Monoclinic InGaSb2 from first principles

InGaSb2 was modelled from InAuSb2 (P2/m) by replacing Au by Ga.

The geometry is from r2SCAN (VASP, 450 eV cutoff) under symmetry constraints. Single-point runs followed with the hybrid HSE06 (VASP). Values from PBEsol (VASP) follow a separate relaxation.

Computing times, on virtual CPUs of a shared Intel Xeon server
Method | k-points | One run
r2SCAN (VASP) | 9×10×9 | not given
r2SCAN (GPAW) | 9×10×9 | 7.4 min on 8 CPUs
PBEsol (VASP) | 9×10×9 | not given
mBEEF (VASP) | 9×10×9 | not given
HSE06 (VASP) | 8×8×8 | not given
One run is the wall time to compute the 4-atom cell from scratch, at fixed geometry with those k-points, plus any analysis of its bands, orbitals and charges, which differs between methods. HSE06 (VASP) takes its exact exchange from every second k-point along each axis.

A machine-learned potential finds that this structure, once disturbed, distorts and gains at least 71 meV per atom. The Fermi velocity is from interpolated bands, which at times puts it 10 to 20% too low. HSE06 tends to make a metal's bands too wide and its moments too large, so a GGA is often nearer to measurement. The density of states is a broadened average over interpolated bands, and can be 20% or more from the value at the Fermi level itself.

The crystal is monoclinic (P2/m). Its primitive cell in extended XYZ format, in Å:
4
Lattice="5.1197 0 -0.043 0 4.1365 0 -1.6715 0 5.0263" pbc="T T T"
In 1.724 0 2.492
Sb -0.057 2.068 3.917
Sb 3.506 2.068 1.067
Ga 0 0 0

Formation energy (eV/atom): r2SCAN gives 0.066, PBEsol gives 0.062
Volume per atom (Å³): r2SCAN gives 26.54, PBEsol gives 25.69
Density of states at E_F (states/eV per atom): r2SCAN gives 0.47, HSE06 gives 0.40, PBEsol gives 0.52
Highest phonon at Γ (cm⁻¹): PBEsol gives 149
Mean Fermi velocity (10⁵ m/s): r2SCAN gives 8.8, HSE06 gives 9.7, PBEsol gives 8.7

It has no band gap in r2SCAN. It has none in HSE06 either.

The machine-learned potential PET-MAD-S 1.6 relaxes the crystal into a higher symmetry, or very nearly so. In r2SCAN it is unstable against its elements.